Relaxed structures: NaAgO

Films of NaAgO with (110) faces were cut to different thicknesses. Each has the bulk's composition, and bare surfaces. The in-plane lattice was held at the bulk's, and all atoms relaxed.

NaAgO (F-43m), relaxed in PBEsol (Quantum ESPRESSO):
{"group": "F-43m", "cell": {"a": 5.592}, "sites": [["Ag", "4c", 0.25, 0.25, 0.25], ["Na", "4d", 0.25, 0.25, 0.75], ["O", "4a", 0, 0, 0]]}

The (110) surface of NaAgO (F-43m), 3.9 Å film, relaxed in PBEsol (Quantum ESPRESSO):
6
Lattice="5.5922 0 0 0 3.9543 0 0 0 14.9746" pbc="T T F"
Ag 3.805 0 5.888
O 3.455 1.977 6.183
Na 1.128 0 6.616
Na 3.924 1.977 8.359
O 0.658 0 8.791
Ag 1.009 1.977 9.087

The (110) surface of NaAgO (F-43m), 5.9 Å film, relaxed in PBEsol (Quantum ESPRESSO):
9
Lattice="5.5922 0 0 0 3.9543 0 0 0 16.9492" pbc="T T F"
Na 0.846 0 6.286
Ag 3.579 0 6.29
O 3.275 1.977 6.54
O 0.635 0 8.475
Ag 1.722 1.977 8.475
Na 4.612 1.977 8.475
O 3.275 1.977 10.41
Na 0.846 0 10.664
Ag 3.579 0 10.659

The (110) surface of NaAgO (F-43m), 7.9 Å film, relaxed in PBEsol (Quantum ESPRESSO):
12
Lattice="5.5922 0 0 0 3.9543 0 0 0 18.9238" pbc="T T F"
Na 0.125 0 6.144
O 3.793 1.977 6.419
Ag 3.103 0 6.496
Ag 1.657 1.977 7.909
O 0.688 0 8.317
Na 4.614 1.977 8.632
Na 1.818 0 10.292
O 3.484 1.977 10.607
Ag 4.453 0 11.015
Ag 0.307 1.977 12.427
O 0.997 0 12.504
Na 2.921 1.977 12.78

The (110) surface of NaAgO (F-43m), 9.9 Å film, relaxed in PBEsol (Quantum ESPRESSO):
15
Lattice="5.5922 0 0 0 3.9543 0 0 0 20.8984" pbc="T T F"
Na 0.093 0 6.34
O 3.576 1.977 6.455
Ag 2.991 0 6.602
Ag 1.703 1.977 8.263
Na 4.562 1.977 8.525
O 0.443 0 8.558
Na 1.827 0 10.449
Ag 4.567 0 10.449
O 3.22 1.977 10.449
O 0.443 0 12.34
Na 4.562 1.977 12.374
Ag 1.703 1.977 12.635
Ag 2.991 0 14.297
O 3.576 1.977 14.444
Na 0.093 0 14.558
